Relaxed structures: CuInF4

Films of CuInF4 with (100) faces were cut to different thicknesses. Each has the bulk's composition, and bare surfaces. Indices refer to the conventional cell of the ordered crystal (C2/m). The in-plane lattice was held at the bulk's, and all atoms relaxed.

The (100) surface of CuInF4 (C2/m), 3.4 Å film, relaxed in PBEsol (Quantum ESPRESSO):
6
Lattice="7.3298 0 0 0 3.3477 0 0 0 15.6893" pbc="T T F"
F 3.665 1.586 6.679
In 0 1.364 7.845
F 1.363 3.038 7.845
Cu 3.665 3.038 7.845
F 5.966 3.038 7.845
F 3.665 1.143 9.011

The (100) surface of CuInF4 (C2/m), 6.9 Å film, relaxed in PBEsol (Quantum ESPRESSO):
12
Lattice="7.3298 0 0 0 3.3477 0 0 0 19.1245" pbc="T T F"
F 3.665 1.658 6.494
Cu 3.665 3.305 7.333
F 1.31 3.184 7.601
F 6.019 3.184 7.601
In 0 1.513 7.977
F 3.665 0.905 9.114
F 0 1.515 10.011
In 3.665 0.907 11.148
F 2.354 2.583 11.523
F 4.975 2.583 11.523
Cu 0 2.462 11.791
F 0 0.761 12.631

The (100) surface of CuInF4 (C2/m), 10.3 Å film, relaxed in PBEsol (Quantum ESPRESSO):
18
Lattice="7.3298 0 0 0 3.3477 0 0 0 22.5597" pbc="T T F"
F 3.665 1.627 6.667
Cu 3.665 3.261 7.545
F 1.341 3.143 7.606
F 5.989 3.143 7.606
In 0 1.467 7.866
F 3.665 1.037 9.242
F 0 1.316 9.946
In 3.665 1.055 11.28
Cu 0 2.729 11.28
F 2.315 2.729 11.28
F 5.015 2.729 11.28
F 0 0.794 12.613
F 3.665 1.073 13.317
In 0 0.643 14.693
Cu 3.665 2.197 15.015
F 1.341 2.314 14.954
F 5.989 2.314 14.954
F 3.665 0.483 15.893

The (100) surface of CuInF4 (C2/m), 13.7 Å film, relaxed in PBEsol (Quantum ESPRESSO):
24
Lattice="7.3298 0 0 0 3.3477 0 0 0 25.9949" pbc="T T F"
F 3.665 1.639 6.582
Cu 3.665 3.278 7.446
F 1.338 3.151 7.645
F 5.991 3.151 7.645
In 0 1.476 7.94
F 3.665 1.028 9.172
F 0 1.366 10.023
In 3.665 1.04 11.199
F 2.324 2.714 11.277
F 5.006 2.714 11.277
Cu 0 2.738 11.396
F 0 0.806 12.713
F 3.665 0.994 13.282
Cu 3.665 2.41 14.599
F 1.341 2.435 14.718
F 5.989 2.435 14.718
In 0 0.76 14.796
F 3.665 0.434 15.972
F 0 0.773 16.823
In 3.665 0.324 18.055
F 2.327 1.997 18.35
F 5.003 1.997 18.35
Cu 0 1.871 18.549
F 0 0.162 19.413
